Relaxed structures from a DFT study of interstitial B in GeSi (F-43m)

They can include metastable forms and reference structures, such as a clean host or a free molecule. Learned potentials proposed many of the starting structures, and made any amorphous part.

A periodic cell (BGe27Si27, charge +1), relaxed in r2SCAN:
55
Lattice="-8.3202 0 8.3202 0 8.3202 8.3202 -8.3202 8.3202 0" pbc="T T T"
Ge -2.801 2.802 0.022
Ge -0.054 0.132 0.128
Ge -2.808 0.022 2.803
Ge -5.56 2.79 2.79
Ge -2.773 5.522 2.808
Ge -8.342 5.562 2.791
Ge -5.684 8.459 2.825
Si -9.682 9.719 4.137
Si -4.18 4.17 4.185
Si -6.987 6.957 4.19
Ge -8.34 2.8 5.55
Ge -2.747 2.796 5.528
Ge -0.035 5.516 5.548
Ge -11.111 5.572 5.562
Ge -5.554 5.566 5.565
Ge -8.348 8.341 5.58
Ge -2.794 8.324 5.565
Ge -5.569 11.122 5.574
Si -6.984 4.199 6.944
Si -9.726 6.954 6.949
Si -4.184 6.96 6.957
Si -12.514 9.739 6.968
Si -6.948 9.728 6.954
Si -9.728 12.491 6.955
Ge -8.352 5.572 8.346
Ge -2.793 5.567 8.326
Ge -11.079 8.34 8.343
Ge -5.569 8.338 8.342
Ge -8.334 11.11 8.335
Ge -5.567 13.847 8.338
Ge -5.653 2.828 8.423
Si -14.105 8.538 8.556
Si -9.688 4.139 9.725
Si -12.498 6.958 9.75
Si -6.952 6.955 9.725
Si -9.71 9.738 9.732
Si -4.181 9.729 9.722
B -15.279 9.761 9.725
Si -6.962 12.494 9.736
Si -12.494 12.52 9.755
Si -9.742 15.278 9.759
Ge -16.544 10.976 11
Ge -5.575 5.571 11.124
Ge -8.342 8.326 11.114
Ge -11.1 11.119 11.107
Si -9.725 6.951 12.502
Si -6.962 9.738 12.484
Si -12.49 9.767 12.504
Si -15.273 12.458 12.462
Si -9.729 12.512 12.498
Si -12.5 15.274 12.498
Ge -5.573 8.341 13.855
Si -9.734 9.767 15.26
Si -12.488 12.504 15.26
Si -15.296 15.281 15.276

A periodic cell (BGe27Si27, charge -1), relaxed in r2SCAN:
55
Lattice="-8.3202 0 8.3202 0 8.3202 8.3202 -8.3202 8.3202 0" pbc="T T T"
Ge -0.973 0.268 1.061
Ge -8.296 5.485 2.821
Si -4.128 4.166 4.126
Si -6.92 6.978 4.102
Si -9.704 9.683 4.088
Ge -8.267 2.794 5.515
Ge -5.513 5.589 5.486
Ge -8.317 8.326 5.518
Ge -11.048 11.087 5.509
Si -6.877 4.2 6.888
Si -9.685 6.924 6.914
Si -4.129 6.969 6.9
Si -12.446 9.721 6.888
Si -6.911 9.717 6.9
Si -9.677 12.492 6.902
B -7.904 0.275 7.95
Ge -2.85 5.461 8.248
Ge -5.468 2.816 8.265
Ge -8.294 5.53 8.3
Ge -11.071 8.321 8.29
Ge -5.534 8.322 8.309
Ge -8.303 11.093 8.3
Si -15.226 9.682 9.403
Si -9.672 4.135 9.691
Si -12.454 6.93 9.682
Si -6.915 6.925 9.692
Si -9.687 9.706 9.691
Si -4.137 9.69 9.712
Si -12.49 12.471 9.701
Si -6.92 12.503 9.675
Si -10.113 14.87 10.035
Ge -13.876 8.358 10.984
Ge -16.592 10.999 10.984
Ge -11.055 5.541 11.058
Ge -8.291 8.32 11.081
Ge -11.071 11.095 11.081
Ge -5.535 11.1 11.06
Ge -13.881 13.839 11.1
Ge -11.285 16.569 11.268
Si -9.678 6.923 12.462
Si -12.456 9.698 12.456
Si -6.893 9.713 12.467
Si -15.281 12.46 12.452
Si -9.693 12.46 12.515
Si -12.606 15.199 12.61
Ge -13.84 11.101 13.835
Ge -10.991 8.343 13.88
Ge -11.099 13.832 13.895
Ge -16.597 13.91 13.889
Ge -13.91 16.625 13.923
Si -9.43 9.637 15.268
Si -12.453 12.436 15.288
Si -15.331 15.413 15.338
Ge -10.99 10.996 16.632
Ge -13.878 13.907 16.605

A periodic cell (BGe27Si27, charge -3), relaxed in r2SCAN:
55
Lattice="-8.3202 0 8.3202 0 8.3202 8.3202 -8.3202 8.3202 0" pbc="T T T"
Ge -1.054 0.376 1.063
Si -9.689 9.642 4.037
Si -4.128 4.153 4.128
Si -6.922 6.96 4.101
Ge -8.284 2.794 5.498
Ge -5.505 5.582 5.502
Ge -8.309 8.32 5.507
Ge -11.027 11.066 5.49
Ge -13.941 8.315 5.626
Si -6.882 4.181 6.889
Si -9.686 6.924 6.907
Si -4.104 6.964 6.919
Si -12.441 9.735 6.891
Si -6.906 9.712 6.904
Si -9.696 12.477 6.914
B -7.899 0.343 7.902
Ge -8.292 5.535 8.297
Ge -11.086 8.306 8.294
Ge -5.508 8.322 8.308
Ge -13.803 11.114 8.293
Ge -8.302 11.086 8.3
Ge -11.134 13.795 8.291
Si -15.271 9.627 9.397
Si -9.685 4.162 9.685
Si -12.481 6.915 9.685
Si -6.903 6.927 9.69
Si -4.05 9.648 9.693
Si -9.69 9.694 9.691
Si -12.482 12.467 9.694
Si -6.92 12.481 9.694
Si -10.012 14.949 10.003
Ge -13.899 8.352 10.988
Ge -16.596 10.994 10.958
Ge -5.5 11.072 11.03
Ge -11.063 5.54 11.06
Ge -8.29 8.31 11.089
Ge -11.076 11.089 11.083
Ge -13.875 13.831 11.102
Ge -8.299 13.796 11.13
Ge -11.286 16.526 11.283
Si -6.888 9.738 12.449
Si -9.686 6.915 12.478
Si -12.461 9.696 12.463
Si -15.307 12.479 12.451
Si -9.688 12.462 12.494
Si -12.629 15.195 12.63
Ge -13.841 11.13 13.844
Ge -10.985 8.349 13.9
Ge -11.097 13.829 13.879
Ge -16.597 13.913 13.929
Si -9.398 9.619 15.275
Si -12.451 12.476 15.314
Si -15.383 15.457 15.383
Ge -10.957 10.991 16.597
Ge -13.932 13.912 16.592

A periodic cell (BGe27Si27, charge -2, atomic moments summing to 0.4 μB), relaxed in r2SCAN:
55
Lattice="-8.3202 0 8.3202 0 8.3202 8.3202 -8.3202 8.3202 0" pbc="T T T"
Ge -1.027 0.325 1.106
Si -4.129 4.164 4.127
Si -6.92 6.972 4.092
Si -9.697 9.66 4.051
Ge -8.277 2.792 5.508
Ge -5.512 5.59 5.489
Ge -8.316 8.32 5.505
Ge -11.036 11.074 5.492
Ge -13.935 8.312 5.625
Si -6.876 4.189 6.885
Si -9.687 6.927 6.911
Si -4.116 6.97 6.902
Si -12.442 9.73 6.888
Si -6.912 9.711 6.897
Si -9.687 12.484 6.901
B -7.924 0.298 7.947
Ge -5.473 2.806 8.281
Ge -8.288 5.536 8.293
Ge -2.828 5.474 8.258
Ge -11.078 8.317 8.293
Ge -5.522 8.32 8.303
Ge -8.301 11.093 8.295
Si -15.249 9.65 9.393
Si -9.675 4.151 9.682
Si -12.466 6.921 9.68
Si -6.908 6.928 9.691
Si -9.683 9.703 9.688
Si -4.101 9.67 9.704
Si -12.476 12.474 9.691
Si -6.922 12.491 9.687
Si -10.086 14.896 10.034
Ge -13.882 8.359 10.981
Ge -16.594 10.998 10.968
Ge -5.519 11.088 11.048
Ge -11.056 5.541 11.057
Ge -8.289 8.316 11.085
Ge -11.069 11.094 11.078
Ge -13.87 13.837 11.095
Ge -8.299 13.806 11.13
Ge -11.305 16.549 11.285
Si -15.287 12.472 12.447
Si -9.679 6.919 12.47
Si -12.456 9.702 12.459
Si -6.89 9.725 12.459
Si -9.683 12.461 12.5
Si -12.627 15.192 12.634
Ge -13.841 11.115 13.841
Ge -10.983 8.351 13.889
Ge -11.09 13.828 13.884
Ge -16.592 13.911 13.909
Si -9.4 9.62 15.278
Si -12.443 12.451 15.301
Si -15.366 15.439 15.376
Ge -10.965 10.98 16.619
Ge -13.904 13.903 16.599

A periodic cell (BGe27Si27, atomic moments summing to 0.4 μB), relaxed in r2SCAN:
55
Lattice="-8.3202 0 8.3202 0 8.3202 8.3202 -8.3202 8.3202 0" pbc="T T T"
Ge -2.797 2.808 0.02
Ge -0.048 0.12 0.141
Ge -2.814 0.012 2.801
Ge -5.567 2.801 2.79
Ge -2.792 5.55 2.776
Ge -8.349 5.566 2.8
Ge -5.69 8.444 2.822
Si -9.679 9.71 4.135
Si -4.171 4.182 4.176
Si -6.986 6.955 4.207
Ge -2.741 2.8 5.518
Ge -8.343 2.787 5.557
Ge -11.113 5.574 5.566
Ge -5.555 5.555 5.571
Ge -8.347 8.331 5.588
Ge -2.793 8.323 5.566
Ge -5.563 11.129 5.573
Ge -8.339 13.858 5.559
Si -6.977 4.186 6.949
Si -12.492 9.725 6.944
Si -9.726 12.498 6.948
Si -9.708 6.947 6.955
Si -4.184 6.956 6.958
Si -6.951 9.737 6.953
Ge -8.342 5.556 8.349
Ge -2.8 5.557 8.332
Ge -11.069 8.331 8.342
Ge -5.566 8.345 8.34
Ge -8.335 11.118 8.341
Ge -5.573 13.87 8.341
Ge -5.65 2.807 8.424
Si -14.069 8.591 8.505
Si -9.684 4.137 9.741
Si -12.543 7.021 9.741
Si -6.948 6.952 9.723
B -15.282 9.723 9.731
Si -9.707 9.737 9.732
Si -4.18 9.738 9.726
Si -6.962 12.509 9.733
Si -12.496 12.509 9.753
Si -9.759 15.275 9.758
Ge -16.537 10.96 10.995
Ge -5.575 5.559 11.119
Ge -8.341 8.322 11.115
Ge -11.105 11.106 11.115
Si -9.729 6.939 12.498
Si -6.96 9.738 12.481
Si -12.501 9.754 12.509
Si -15.285 12.456 12.462
Si -9.731 12.504 12.504
Si -12.501 15.268 12.484
Ge -5.573 8.329 13.845
Si -9.736 9.753 15.274
Si -12.498 12.515 15.274
Si -15.295 15.33 15.303

A periodic cell (BGe27Si27, charge +1), relaxed in r2SCAN:
55
Lattice="-8.3202 0 8.3202 0 8.3202 8.3202 -8.3202 8.3202 0" pbc="T T T"
Ge -2.727 0.126 2.726
Ge -5.493 2.823 2.73
Ge -8.198 5.591 2.736
Si -4.107 4.217 4.108
Si -6.864 7.017 4.129
Si -9.628 9.784 4.126
Ge -2.727 2.825 5.492
Ge -5.498 5.586 5.496
Ge -8.271 8.371 5.509
Ge -5.574 0.068 5.584
Ge -8.251 2.728 5.565
Ge -11.048 5.589 5.556
Si -6.879 4.209 6.881
Si -9.643 6.998 6.908
Si -4.132 7.018 6.863
Si -12.416 9.752 6.88
Si -6.887 9.767 6.886
Si -9.633 12.521 6.859
B -8.181 0.094 8.191
Ge -5.566 2.72 8.248
Ge -2.736 5.591 8.193
Ge -10.986 2.776 8.258
Ge -13.857 5.644 8.254
Ge -8.273 5.569 8.275
Ge -11.056 8.36 8.284
Ge -5.51 8.372 8.271
Ge -8.272 11.142 8.273
Si -15.369 9.591 9.486
Ge -9.448 15.507 9.454
Si -6.905 6.999 9.645
Si -9.643 9.745 9.649
Si -4.128 9.783 9.629
Si -12.49 12.472 9.626
Si -6.861 12.52 9.638
Si -9.667 4.204 9.666
Si -12.439 6.974 9.666
Si -10.956 14.032 10.936
Ge -8.259 2.778 10.984
Ge -11.044 5.594 11.044
Ge -5.551 5.59 11.047
Ge -13.856 8.384 10.989
Ge -8.278 8.36 11.063
Ge -11.053 11.087 11.053
Si -9.666 6.975 12.441
Si -6.875 9.752 12.424
Si -15.23 12.514 12.447
Si -12.456 9.735 12.455
Si -9.626 12.475 12.493
Si -12.473 15.323 12.479
Ge -13.824 11.145 13.822
Ge -8.251 5.647 13.855
Ge -10.989 8.385 13.859
Si -12.45 12.514 15.231
Si -9.487 9.589 15.375
Si -15.35 15.472 15.354

A periodic cell (BGe27Si27, charge -1), relaxed in r2SCAN:
55
Lattice="-8.3202 0 8.3202 0 8.3202 8.3202 -8.3202 8.3202 0" pbc="T T T"
Ge -11.075 8.324 2.771
Ge -6.541 8.631 3.793
Si -4.14 4.17 4.13
Si -9.667 9.676 4.179
Si -7.338 6.557 4.467
Ge -8.3 2.781 5.531
Ge -2.751 2.771 5.517
Ge -13.841 8.313 5.535
Ge -5.508 5.513 5.565
Ge -8.503 8.227 5.742
Si -6.915 4.165 6.939
Si -4.144 6.985 6.882
Si -12.44 9.712 6.914
Si -6.925 9.675 6.868
Si -9.674 12.484 6.904
Si -9.851 6.87 7.075
Ge -5.487 2.822 8.264
Ge -8.32 5.511 8.34
Ge -13.834 5.585 8.346
Ge -2.734 5.594 8.26
Ge -16.543 8.347 8.332
Ge -5.543 8.322 8.304
Ge -8.277 11.076 8.278
Ge -11.154 8.305 8.389
Si -9.67 4.108 9.739
Si -6.918 6.922 9.693
Si -14.962 9.644 9.687
Si -9.676 9.715 9.663
Si -4.138 9.714 9.685
Si -12.417 12.528 9.664
Si -6.905 12.475 9.678
Si -9.674 15.293 9.68
Si -12.58 7.085 9.801
B -13.453 8.618 10.699
Ge -11.015 11.135 11.042
Ge -8.395 13.775 11.02
Ge -11.111 5.577 11.052
Ge -8.305 8.318 11.069
Ge -16.525 10.978 11.082
Ge -5.533 11.085 11.083
Ge -13.84 13.853 11.073
Si -12.457 9.69 12.189
Si -9.69 6.925 12.453
Si -6.919 9.701 12.472
Si -15.217 12.456 12.46
Si -9.718 12.475 12.474
Si -12.46 15.245 12.466
Ge -11.106 8.361 13.758
Ge -13.823 10.998 13.76
Ge -16.607 13.856 13.828
Ge -11.11 13.835 13.874
Si -9.684 9.704 15.227
Si -12.514 12.461 15.228
Si -15.233 15.241 15.235
Ge -11.073 11.098 16.612

A periodic cell (BGe27Si27, charge +1), relaxed in HSE06:
55
Lattice="-8.3202 0 8.3202 0 8.3202 8.3202 -8.3202 8.3202 0" pbc="T T T"
Ge -2.796 2.804 0.025
Ge -0.057 0.129 0.132
Ge -2.804 0.025 2.8
Ge -5.562 2.787 2.786
Ge -2.775 5.519 2.814
Ge -8.339 5.559 2.79
Ge -5.687 8.455 2.826
Si -9.682 9.721 4.135
Si -4.184 4.165 4.184
Si -6.988 6.955 4.193
Ge -8.34 2.798 5.55
Ge -2.742 2.798 5.526
Ge -0.04 5.512 5.549
Ge -11.115 5.574 5.565
Ge -5.549 5.567 5.564
Ge -8.348 8.344 5.577
Ge -2.79 8.32 5.562
Ge -5.571 11.122 5.567
Si -6.984 4.202 6.939
Si -9.721 6.955 6.947
Si -4.185 6.966 6.957
Si -12.51 9.749 6.963
Si -6.944 9.728 6.95
Si -9.728 12.487 6.961
Ge -8.354 5.567 8.348
Ge -2.794 5.568 8.323
Ge -11.085 8.336 8.339
Ge -5.57 8.339 8.345
Ge -8.33 11.104 8.335
Ge -5.563 13.856 8.334
Ge -5.653 2.834 8.425
Si -14.113 8.55 8.563
Si -9.688 4.14 9.733
Si -6.954 6.953 9.725
Si -9.714 9.735 9.728
Si -4.179 9.73 9.719
B -15.283 9.765 9.729
Si -6.957 12.496 9.728
Si -12.494 6.955 9.758
Si -12.49 12.524 9.757
Si -9.743 15.274 9.76
Ge -16.548 10.98 11.004
Ge -5.577 5.569 11.127
Ge -8.339 8.329 11.112
Ge -11.099 11.117 11.11
Si -9.721 6.951 12.498
Si -6.956 9.735 12.489
Si -12.49 9.763 12.503
Si -15.279 12.46 12.461
Si -9.73 12.516 12.5
Si -12.497 15.276 12.493
Ge -5.568 8.335 13.861
Si -9.734 9.765 15.26
Si -12.49 12.501 15.261
Si -15.306 15.277 15.272

A periodic cell (BGe27Si27, net moment 1 μB), relaxed in HSE06:
55
Lattice="-8.3202 0 8.3202 0 8.3202 8.3202 -8.3202 8.3202 0" pbc="T T T"
Ge -2.792 2.812 0.026
Ge -5.571 5.556 0.017
Ge -0.047 0.115 0.146
Ge -5.565 2.798 2.786
Ge -2.796 5.544 2.778
Ge -8.348 5.564 2.8
Ge -5.694 8.438 2.823
Si -9.676 9.71 4.13
Si -4.177 4.18 4.179
Si -6.99 6.953 4.212
Ge -2.733 2.804 5.513
Ge -11.115 5.572 5.569
Ge -5.554 5.559 5.574
Ge -8.347 8.333 5.59
Ge -2.784 8.322 5.557
Ge -5.569 11.133 5.57
Ge -8.341 13.85 5.563
Si -6.979 4.183 6.942
Si -12.488 9.736 6.938
Si -9.707 6.944 6.955
Si -4.181 6.966 6.953
Si -6.945 9.734 6.953
Si -9.728 12.497 6.956
Ge -8.34 5.551 8.348
Ge -2.805 5.561 8.33
Ge -11.073 8.331 8.337
Ge -5.57 8.338 8.345
Ge -8.33 11.115 8.339
Ge -5.649 2.813 8.426
Si -14.071 8.606 8.504
Si -9.681 4.141 9.746
Si -12.541 7.02 9.745
Si -6.956 6.952 9.728
B -15.285 9.723 9.735
Si -9.709 9.738 9.727
Si -4.179 9.737 9.72
Si -6.958 12.512 9.729
Si -12.488 12.508 9.755
Si -9.763 15.272 9.761
Ge -16.536 10.965 10.995
Ge -5.574 5.556 11.115
Ge -8.344 8.326 11.118
Ge -2.816 8.334 11.12
Ge -11.104 11.101 11.12
Si -9.725 6.929 12.494
Si -6.956 9.739 12.483
Si -12.506 9.753 12.511
Si -15.288 12.462 12.457
Si -9.733 12.507 12.505
Si -12.501 15.265 12.481
Ge -5.568 8.329 13.848
Ge -8.348 11.103 13.877
Si -9.737 9.751 15.278
Si -12.498 12.512 15.275
Si -15.3 15.329 15.298

A periodic cell (BGe27Si27, charge -1), relaxed in HSE06:
55
Lattice="-8.3202 0 8.3202 0 8.3202 8.3202 -8.3202 8.3202 0" pbc="T T T"
Ge -0.974 0.276 1.055
Ge -8.296 5.5 2.812
Si -4.133 4.171 4.13
Si -6.916 6.986 4.096
Si -9.701 9.671 4.084
Ge -8.261 2.802 5.505
Ge -5.518 5.594 5.487
Ge -8.319 8.316 5.519
Ge -11.047 11.08 5.494
Ge -13.924 8.311 5.618
Si -6.873 4.199 6.892
Si -9.693 6.93 6.922
Si -4.13 6.974 6.897
Si -12.438 9.72 6.886
Si -6.918 9.709 6.905
Si -9.683 12.482 6.9
B -7.903 0.288 7.953
Ge -2.851 5.462 8.242
Ge -5.454 2.818 8.265
Ge -8.288 5.537 8.296
Ge -11.079 8.319 8.303
Ge -5.533 8.318 8.309
Ge -8.301 11.095 8.299
Si -15.22 9.693 9.4
Si -9.666 4.138 9.68
Si -12.462 6.92 9.684
Si -6.917 6.932 9.697
Si -9.682 9.707 9.689
Si -4.125 9.675 9.714
Si -12.482 12.473 9.702
Si -6.921 12.496 9.686
Si -10.124 14.871 10.033
Ge -13.874 8.368 10.98
Ge -16.592 10.997 10.982
Ge -11.054 5.531 11.056
Ge -8.298 8.318 11.086
Ge -11.069 11.091 11.078
Ge -5.521 11.093 11.059
Ge -13.874 13.844 11.094
Ge -11.293 16.552 11.283
Si -15.278 12.465 12.447
Si -9.681 6.917 12.465
Si -12.457 9.705 12.462
Si -6.891 9.712 12.46
Si -9.689 12.465 12.5
Si -12.623 15.196 12.628
Ge -13.849 11.1 13.844
Ge -10.989 8.347 13.881
Ge -11.089 13.834 13.886
Ge -16.597 13.904 13.896
Si -9.425 9.646 15.259
Si -12.444 12.44 15.283
Si -15.345 15.412 15.353
Ge -10.988 10.99 16.629
Ge -13.887 13.895 16.603

A periodic cell (BGe27Si27, charge -2, net moment 1 μB), relaxed in HSE06:
55
Lattice="-8.3202 0 8.3202 0 8.3202 8.3202 -8.3202 8.3202 0" pbc="T T T"
Ge -1.016 0.324 1.089
Si -4.13 4.158 4.128
Si -6.925 6.973 4.094
Si -9.701 9.662 4.051
Ge -8.276 2.799 5.501
Ge -5.511 5.589 5.489
Ge -8.319 8.324 5.507
Ge -11.036 11.072 5.496
Ge -13.936 8.313 5.628
Si -6.874 4.189 6.883
Si -9.686 6.926 6.911
Si -4.117 6.971 6.905
Si -12.443 9.731 6.889
Si -6.907 9.713 6.895
Si -9.685 12.484 6.904
B -7.916 0.311 7.939
Ge -5.468 2.811 8.28
Ge -8.29 5.529 8.293
Ge -2.833 5.469 8.265
Ge -11.082 8.312 8.291
Ge -5.521 8.323 8.309
Ge -8.302 11.086 8.297
Si -15.243 9.66 9.39
Si -9.675 4.146 9.685
Si -12.469 6.924 9.687
Si -6.911 6.927 9.69
Si -9.688 9.698 9.69
Si -4.091 9.669 9.706
Si -12.48 12.474 9.699
Si -6.919 12.491 9.682
Si -10.073 14.904 10.024
Ge -13.891 8.362 10.982
Ge -16.589 10.994 10.965
Ge -5.517 11.083 11.044
Ge -11.058 5.536 11.058
Ge -8.29 8.315 11.087
Ge -11.071 11.091 11.082
Ge -13.875 13.837 11.1
Ge -8.301 13.801 11.13
Ge -11.299 16.54 11.284
Si -15.293 12.469 12.449
Si -9.683 6.919 12.469
Si -12.456 9.695 12.46
Si -6.89 9.726 12.46
Si -9.69 12.465 12.5
Si -12.63 15.195 12.636
Ge -13.838 11.115 13.836
Ge -10.981 8.352 13.893
Ge -11.098 13.827 13.889
Ge -16.592 13.914 13.909
Si -9.397 9.63 15.269
Si -12.447 12.446 15.306
Si -15.368 15.441 15.377
Ge -10.96 10.981 16.614
Ge -13.901 13.909 16.596

A periodic cell (BGe27Si27, charge -3), relaxed in HSE06:
55
Lattice="-8.3202 0 8.3202 0 8.3202 8.3202 -8.3202 8.3202 0" pbc="T T T"
Ge -1.044 0.371 1.052
Si -9.689 9.643 4.032
Si -4.134 4.148 4.132
Si -6.924 6.963 4.098
Ge -8.288 2.798 5.491
Ge -5.507 5.584 5.504
Ge -8.315 8.318 5.508
Ge -11.024 11.063 5.489
Ge -13.941 8.318 5.625
Si -6.878 4.173 6.885
Si -9.689 6.923 6.913
Si -4.101 6.967 6.921
Si -12.444 9.741 6.888
Si -6.899 9.708 6.897
Si -9.697 12.476 6.916
B -7.892 0.354 7.895
Ge -8.289 5.526 8.294
Ge -11.092 8.31 8.293
Ge -5.508 8.32 8.315
Ge -13.798 11.117 8.298
Ge -8.297 11.081 8.296
Ge -11.136 13.792 8.297
Si -15.268 9.632 9.395
Si -9.686 4.158 9.685
Si -12.481 6.913 9.686
Si -6.91 6.925 9.692
Si -9.69 9.695 9.691
Si -4.042 9.651 9.692
Si -12.481 12.467 9.701
Si -6.921 12.48 9.694
Si -10.003 14.954 9.997
Ge -13.9 8.355 10.986
Ge -16.592 10.994 10.953
Ge -5.499 11.068 11.027
Ge -11.067 5.533 11.064
Ge -8.29 8.313 11.095
Ge -11.082 11.08 11.088
Ge -13.877 13.832 11.105
Ge -8.303 13.79 11.133
Ge -11.281 16.521 11.278
Si -9.687 6.912 12.478
Si -12.467 9.691 12.471
Si -6.887 9.743 12.451
Si -15.314 12.48 12.452
Si -9.697 12.462 12.492
Si -12.629 15.2 12.63
Ge -13.841 11.137 13.844
Ge -10.981 8.351 13.902
Ge -11.102 13.829 13.882
Ge -16.595 13.914 13.933
Si -9.396 9.624 15.271
Si -12.454 12.478 15.321
Si -15.383 15.463 15.383
Ge -10.952 10.992 16.59
Ge -13.936 13.915 16.592

A periodic cell (BGe27Si27, charge +1), relaxed in HSE06:
55
Lattice="-8.3202 0 8.3202 0 8.3202 8.3202 -8.3202 8.3202 0" pbc="T T T"
Ge -2.727 0.13 2.727
Ge -5.495 2.829 2.73
Ge -8.2 5.587 2.737
Si -4.104 4.221 4.104
Si -6.862 7.018 4.126
Si -9.628 9.79 4.128
Ge -2.728 2.829 5.493
Ge -5.497 5.584 5.495
Ge -8.271 8.37 5.506
Ge -5.581 0.068 5.591
Ge -8.243 2.719 5.571
Ge -11.051 5.587 5.553
Si -6.877 4.21 6.882
Si -9.645 6.997 6.905
Si -4.131 7.019 6.861
Si -12.413 9.752 6.877
Si -6.888 9.771 6.885
Si -9.628 12.524 6.856
B -8.183 0.092 8.192
Ge -5.569 2.711 8.244
Ge -2.736 5.588 8.192
Ge -10.983 2.773 8.26
Ge -13.851 5.648 8.251
Ge -8.274 5.566 8.276
Ge -11.06 8.355 8.284
Ge -5.51 8.371 8.27
Ge -8.275 11.142 8.276
Si -15.371 9.591 9.489
Ge -9.45 15.508 9.452
Si -6.904 6.998 9.646
Si -9.646 9.742 9.648
Si -4.132 9.787 9.629
Si -12.498 12.467 9.619
Si -6.859 12.526 9.631
Si -9.668 4.202 9.67
Si -12.443 6.977 9.672
Si -10.948 14.033 10.929
Ge -8.256 2.775 10.983
Ge -11.042 5.598 11.043
Ge -13.858 8.391 10.99
Ge -5.548 5.587 11.05
Ge -8.28 8.357 11.064
Ge -11.051 11.091 11.052
Si -9.67 6.976 12.444
Si -6.871 9.75 12.42
Si -15.233 12.512 12.447
Si -12.452 9.735 12.453
Si -9.62 12.467 12.504
Si -12.477 15.333 12.481
Ge -13.82 11.144 13.819
Ge -8.248 5.649 13.852
Ge -10.989 8.388 13.86
Si -12.448 12.511 15.234
Si -9.491 9.588 15.376
Si -15.353 15.466 15.357

A periodic cell (BGe27Si27, charge +1), relaxed in DD-RSH-CAM:
55
Lattice="-8.3202 0 8.3202 0 8.3202 8.3202 -8.3202 8.3202 0" pbc="T T T"
Ge -2.795 2.804 0.026
Ge -0.057 0.13 0.134
Ge -2.805 0.025 2.802
Ge -5.561 2.786 2.785
Ge -2.775 5.517 2.814
Ge -8.339 5.56 2.79
Ge -5.689 8.456 2.826
Si -9.679 9.723 4.133
Si -4.185 4.164 4.186
Si -6.988 6.956 4.193
Ge -8.34 2.798 5.55
Ge -2.74 2.797 5.524
Ge -0.041 5.51 5.55
Ge -11.114 5.574 5.565
Ge -5.549 5.568 5.564
Ge -8.349 8.345 5.577
Ge -2.79 8.32 5.562
Ge -5.571 11.123 5.567
Si -6.984 4.203 6.939
Si -9.723 6.955 6.948
Si -6.943 9.728 6.949
Si -4.185 6.967 6.957
Si -12.51 9.753 6.964
Si -9.729 12.487 6.962
Ge -8.356 5.566 8.349
Ge -2.795 5.568 8.323
Ge -11.088 8.336 8.339
Ge -5.571 8.339 8.345
Ge -8.329 11.103 8.334
Ge -5.563 13.857 8.333
Ge -5.653 2.834 8.425
Si -14.109 8.547 8.557
Si -9.686 4.139 9.736
Si -6.953 6.952 9.724
Si -9.714 9.736 9.728
Si -4.178 9.73 9.718
B -15.279 9.763 9.725
Si -6.957 12.497 9.728
Si -12.497 6.957 9.762
Si -12.49 12.525 9.757
Si -9.744 15.274 9.759
Ge -16.544 10.975 11.001
Ge -5.578 5.568 11.128
Ge -8.339 8.328 11.112
Ge -11.099 11.117 11.109
Si -9.721 6.951 12.498
Si -6.956 9.736 12.489
Si -12.49 9.762 12.503
Si -15.282 12.458 12.46
Si -9.73 12.517 12.499
Si -12.498 15.277 12.495
Ge -5.568 8.335 13.864
Si -9.734 9.764 15.261
Si -12.489 12.501 15.261
Si -15.31 15.279 15.274

A periodic cell (BGe27Si27, net moment 1 μB), relaxed in DD-RSH-CAM:
55
Lattice="-8.3202 0 8.3202 0 8.3202 8.3202 -8.3202 8.3202 0" pbc="T T T"
Ge -2.791 2.812 0.027
Ge -5.57 5.555 0.016
Ge -0.047 0.118 0.147
Ge -5.565 2.797 2.786
Ge -2.796 5.539 2.78
Ge -8.348 5.564 2.799
Ge -5.696 8.441 2.821
Si -9.674 9.71 4.128
Si -4.179 4.179 4.181
Si -6.989 6.954 4.21
Ge -2.731 2.802 5.51
Ge -11.114 5.572 5.569
Ge -5.554 5.56 5.575
Ge -8.348 8.332 5.59
Ge -2.783 8.322 5.556
Ge -5.57 11.134 5.568
Ge -8.342 13.846 5.564
Si -6.979 4.186 6.942
Si -12.488 9.742 6.94
Si -9.709 6.945 6.956
Si -4.181 6.968 6.953
Si -6.944 9.735 6.952
Si -9.73 12.496 6.958
Ge -8.341 5.552 8.349
Ge -2.806 5.562 8.33
Ge -11.077 8.332 8.338
Ge -5.57 8.338 8.345
Ge -8.33 11.114 8.339
Ge -5.65 2.815 8.426
Si -14.068 8.603 8.502
Si -9.678 4.14 9.748
Si -12.539 7.017 9.749
Si -6.955 6.952 9.728
B -15.282 9.723 9.731
Si -9.71 9.739 9.728
Si -4.178 9.738 9.72
Si -6.958 12.513 9.729
Si -12.488 12.509 9.755
Si -9.762 15.272 9.76
Ge -16.533 10.961 10.993
Ge -5.574 5.556 11.116
Ge -8.344 8.325 11.117
Ge -2.817 8.333 11.121
Ge -11.104 11.101 11.119
Si -9.724 6.93 12.494
Si -6.957 9.74 12.484
Si -12.505 9.753 12.51
Si -15.291 12.461 12.455
Si -9.733 12.506 12.504
Si -12.502 15.266 12.484
Ge -5.569 8.33 13.853
Ge -8.348 11.103 13.877
Si -9.737 9.751 15.277
Si -12.497 12.512 15.274
Si -15.305 15.327 15.299
